Relaxed structures: HfSi2GeO8

In HfSi2GeO8, every O atom was replaced by S or Se. Each began in the structure of HfSi2GeO8, and the atoms and the lattice relaxed within its symmetry.

HfSi2GeS8 (Cmm2), unstable to distortion according to a learned potential, relaxed in HSE06 (doubtful: the result may have an error that comes from the set-up or the analysis):
{"group": "Cmm2", "cell": {"a": 8.104, "b": 8.141, "c": 6.989}, "sites": [["Ge", "2a", 0, 0, 0.0063], ["Hf", "2b", 0, 0.5, 0.7461], ["S", "4d", 0.1816, 0, 0.7399], ["S", "4d", 0.1918, 0, 0.2572], ["S", "4e", 0, 0.3032, 0.4833], ["S", "4e", 0, 0.3111, 0.0204], ["Si", "2a", 0, 0, 0.4911], ["Si", "2b", 0, 0.5, 0.2549]]}

HfSi2GeSe8 (Cmm2), unstable to distortion according to a learned potential, relaxed in HSE06 (doubtful: the result may have an error that comes from the set-up or the analysis):
{"group": "Cmm2", "cell": {"a": 8.535, "b": 8.627, "c": 7.474}, "sites": [["Ge", "2a", 0, 0, 0.0035], ["Hf", "2b", 0, 0.5, 0.7465], ["Se", "4d", 0.1848, 0, 0.739], ["Se", "4d", 0.1943, 0, 0.2573], ["Se", "4e", 0, 0.3024, 0.4876], ["Se", "4e", 0, 0.311, 0.0168], ["Si", "2a", 0, 0, 0.4925], ["Si", "2b", 0, 0.5, 0.2561]]}
